Relaxed structures: TiNb5NiPt

Biaxial strain was applied to TiNb5NiPt in the (100) plane. Positive strain is tensile. Indices refer to the conventional cell of the ordered crystal (Pmm2). On the tetragonal axes of the simpler crystal in which Ni and Pt aren't told apart, (100) is of the type {100}. The atoms and the rest of the lattice relaxed, so that the only stress is the imposed one.

TiNb5NiPt (Pmm2), -1.5% biaxial strain in the (100) plane, relaxed in r2SCAN:
{"group": "Pmm2", "cell": {"a": 5.037, "b": 5.142, "c": 5.011}, "sites": [["Nb", "1a", 0, 0, 0.5029], ["Nb", "2f", 0.2523, 0.5, 0.7483], ["Nb", "2h", 0.5, 0.2468, 0.2498], ["Ni", "1c", 0.5, 0, 0.7588], ["Pt", "1b", 0, 0.5, 0.2425], ["Ti", "1a", 0, 0, 0.9994]]}

TiNb5NiPt (Pmm2), -1.5% biaxial strain in the (100) plane, relaxed in PBEsol:
{"group": "Pmm2", "cell": {"a": 5.002, "b": 5.107, "c": 4.968}, "sites": [["Nb", "1a", 0, 0, 0.5028], ["Nb", "2f", 0.2523, 0.5, 0.7483], ["Nb", "2h", 0.5, 0.2466, 0.2498], ["Ni", "1c", 0.5, 0, 0.7585], ["Pt", "1b", 0, 0.5, 0.2431], ["Ti", "1a", 0, 0, 0.9994]]}

TiNb5NiPt (Pmm2), -1.5% biaxial strain in the (100) plane, relaxed in HSE06:
{"group": "Pmm2", "cell": {"a": 5.013, "b": 5.123, "c": 5.001}, "sites": [["Nb", "1a", 0, 0, 0.5021], ["Nb", "2f", 0.2523, 0.5, 0.7478], ["Nb", "2h", 0.5, 0.2474, 0.25], ["Ni", "1c", 0.5, 0, 0.7617], ["Pt", "1b", 0, 0.5, 0.2415], ["Ti", "1a", 0, 0, 0.9992]]}

TiNb5NiPt (Pmm2), -0.75% biaxial strain in the (100) plane, relaxed in r2SCAN:
{"group": "Pmm2", "cell": {"a": 5.076, "b": 5.118, "c": 5.049}, "sites": [["Nb", "1a", 0, 0, 0.5031], ["Nb", "2f", 0.252, 0.5, 0.7484], ["Nb", "2h", 0.5, 0.2472, 0.25], ["Ni", "1c", 0.5, 0, 0.7584], ["Pt", "1b", 0, 0.5, 0.2422], ["Ti", "1a", 0, 0, 0.9995]]}

TiNb5NiPt (Pmm2), -0.75% biaxial strain in the (100) plane, relaxed in PBEsol:
{"group": "Pmm2", "cell": {"a": 5.04, "b": 5.083, "c": 5.005}, "sites": [["Nb", "1a", 0, 0, 0.5031], ["Nb", "2f", 0.252, 0.5, 0.7483], ["Nb", "2h", 0.5, 0.247, 0.25], ["Ni", "1c", 0.5, 0, 0.7581], ["Pt", "1b", 0, 0.5, 0.2427], ["Ti", "1a", 0, 0, 0.9995]]}

TiNb5NiPt (Pmm2), -0.75% biaxial strain in the (100) plane, relaxed in HSE06:
{"group": "Pmm2", "cell": {"a": 5.051, "b": 5.098, "c": 5.039}, "sites": [["Nb", "1a", 0, 0, 0.5028], ["Nb", "2f", 0.2521, 0.5, 0.7477], ["Nb", "2h", 0.5, 0.2477, 0.2501], ["Ni", "1c", 0.5, 0, 0.7613], ["Pt", "1b", 0, 0.5, 0.2409], ["Ti", "1a", 0, 0, 0.9995]]}

TiNb5NiPt (Pmm2), +0.75% biaxial strain in the (100) plane, relaxed in r2SCAN:
{"group": "Pmm2", "cell": {"a": 5.072, "b": 5.152, "c": 5.125}, "sites": [["Nb", "1a", 0, 0, 0.4963], ["Nb", "2f", 0.2477, 0.5, 0.7497], ["Nb", "2h", 0.5, 0.2516, 0.2515], ["Ni", "1b", 0, 0.5, 0.2424], ["Pt", "1c", 0.5, 0, 0.7588], ["Ti", "1a", 0, 0, 0.0002]]}

TiNb5NiPt (Pmm2), +0.75% biaxial strain in the (100) plane, relaxed in PBEsol:
{"group": "Pmm2", "cell": {"a": 5.036, "b": 5.116, "c": 5.081}, "sites": [["Nb", "1a", 0, 0, 0.4963], ["Nb", "2f", 0.2478, 0.5, 0.7497], ["Nb", "2h", 0.5, 0.2515, 0.2517], ["Ni", "1b", 0, 0.5, 0.2425], ["Pt", "1c", 0.5, 0, 0.7582], ["Ti", "1a", 0, 0, 0.0002]]}

TiNb5NiPt (Pmm2), +0.75% biaxial strain in the (100) plane, relaxed in HSE06:
{"group": "Pmm2", "cell": {"a": 5.05, "b": 5.128, "c": 5.115}, "sites": [["Nb", "1a", 0, 0, 0.4958], ["Nb", "2f", 0.2481, 0.5, 0.7496], ["Nb", "2h", 0.5, 0.2518, 0.2524], ["Ni", "1b", 0, 0.5, 0.2403], ["Pt", "1c", 0.5, 0, 0.7601], ["Ti", "1a", 0, 0, 0.9998]]}

TiNb5NiPt (Pmm2), +1.5% biaxial strain in the (100) plane, relaxed in r2SCAN:
{"group": "Pmm2", "cell": {"a": 5.051, "b": 5.191, "c": 5.163}, "sites": [["Nb", "1a", 0, 0, 0.4959], ["Nb", "2f", 0.248, 0.5, 0.7494], ["Nb", "2h", 0.5, 0.2514, 0.2516], ["Ni", "1b", 0, 0.5, 0.2427], ["Pt", "1c", 0.5, 0, 0.7593], ["Ti", "1a", 0, 0, 0]]}

TiNb5NiPt (Pmm2), +1.5% biaxial strain in the (100) plane, relaxed in PBEsol:
{"group": "Pmm2", "cell": {"a": 5.015, "b": 5.154, "c": 5.119}, "sites": [["Nb", "1a", 0, 0, 0.4959], ["Nb", "2f", 0.248, 0.5, 0.7495], ["Nb", "2h", 0.5, 0.2513, 0.2518], ["Ni", "1b", 0, 0.5, 0.2429], ["Pt", "1c", 0.5, 0, 0.7587], ["Ti", "1a", 0, 0, 0]]}

TiNb5NiPt (Pmm2), +1.5% biaxial strain in the (100) plane, relaxed in HSE06:
{"group": "Pmm2", "cell": {"a": 5.027, "b": 5.166, "c": 5.153}, "sites": [["Nb", "1a", 0, 0, 0.4949], ["Nb", "2f", 0.2483, 0.5, 0.7494], ["Nb", "2h", 0.5, 0.2515, 0.2526], ["Ni", "1b", 0, 0.5, 0.2411], ["Pt", "1c", 0.5, 0, 0.7607], ["Ti", "1a", 0, 0, 0.9994]]}

TiNb5NiPt (Pmm2), +1.5% biaxial strain in the (100) plane, other dimensions held, relaxed in r2SCAN:
{"group": "Pmm2", "cell": {"a": 5.095, "b": 5.191, "c": 5.163}, "sites": [["Nb", "1a", 0, 0, 0.4966], ["Nb", "2f", 0.248, 0.5, 0.7494], ["Nb", "2h", 0.5, 0.2515, 0.2514], ["Ni", "1b", 0, 0.5, 0.2427], ["Pt", "1c", 0.5, 0, 0.7588], ["Ti", "1a", 0, 0, 0.0002]]}

TiNb5NiPt (Pmm2), +1.5% biaxial strain in the (100) plane, other dimensions held, relaxed in PBEsol:
{"group": "Pmm2", "cell": {"a": 5.059, "b": 5.154, "c": 5.119}, "sites": [["Nb", "1a", 0, 0, 0.4966], ["Nb", "2f", 0.248, 0.5, 0.7495], ["Nb", "2h", 0.5, 0.2514, 0.2516], ["Ni", "1b", 0, 0.5, 0.2428], ["Pt", "1c", 0.5, 0, 0.7583], ["Ti", "1a", 0, 0, 0.0002]]}

TiNb5NiPt (Pmm2), +1.5% biaxial strain in the (100) plane, other dimensions held, relaxed in HSE06:
{"group": "Pmm2", "cell": {"a": 5.074, "b": 5.166, "c": 5.153}, "sites": [["Nb", "1a", 0, 0, 0.496], ["Nb", "2f", 0.2483, 0.5, 0.7492], ["Nb", "2h", 0.5, 0.2516, 0.2523], ["Ni", "1b", 0, 0.5, 0.2408], ["Pt", "1c", 0.5, 0, 0.7603], ["Ti", "1a", 0, 0, 0.9999]]}
